Crystal record: AgAlCl4 (C2/m)

The starting structure is that of CdCl2 (R-3m), with Cd replaced by equal parts of Ag and Al in one ordered arrangement.

Quantum ESPRESSO relaxed the cell in PBE+D3(BJ), with GBRV 1.5 ultrasoft PBE pseudopotentials, cutoffs of 50 Ry for the orbitals and 400 Ry for the density, and Gaussian smearing of 0.02 eV. That geometry also served for the hybrid HSE06@PBE (GPAW). A copy was also relaxed with the machine-learned potential PET-OMat-S+D3(BJ).

Computing times, on virtual CPUs of a shared server
Method | k-points | One run
PBE+D3(BJ) (Quantum ESPRESSO) | 8×8×4 | 2 min on 4 CPUs
HSE06@PBE (GPAW) | 5×5×2 | not given
PET-OMat-S+D3(BJ) | n/a | under 1 s on 1 CPU
One run is the wall time to compute the 6-atom cell from scratch, at fixed geometry with those k-points, plus any analysis of its bands, orbitals and charges, which differs between methods.

The crystal is monoclinic (C2/m). Its primitive cell in extended XYZ format, in Å:
6
Lattice="5.8347 -1.7532 -0.2315 5.8347 1.7532 -0.2315 -1.3705 0 6.6672" pbc="T T T"
Al 0 0 0
Cl 9.331 0 4.142
Cl 5.962 0 5.779
Cl 4.336 0 0.425
Cl 0.968 0 2.062
Ag 5.149 0 3.102

Al has 6 Cl at 2.28 to 2.40 Å; Ag has 6 Cl at 2.73 to 2.80 Å.

At 0 K, PBE+D3(BJ) in the program GPAW finds no imaginary vibration at the zone centre.

Band gap (eV): PBE+D3(BJ) gives 2.93, HSE06@PBE gives 4.52
Formation energy (eV/atom): PBE+D3(BJ) gives −1.213, PET-OMat-S+D3(BJ) gives −1.369
Volume per atom (Å³): PBE+D3(BJ) gives 22.55, PET-OMat-S+D3(BJ) gives 22.45
Bulk modulus (GPa): PET-OMat-S+D3(BJ) gives 21

In PBE+D3(BJ) the gap is indirect; the valence edge is mainly Ag d and Cl p.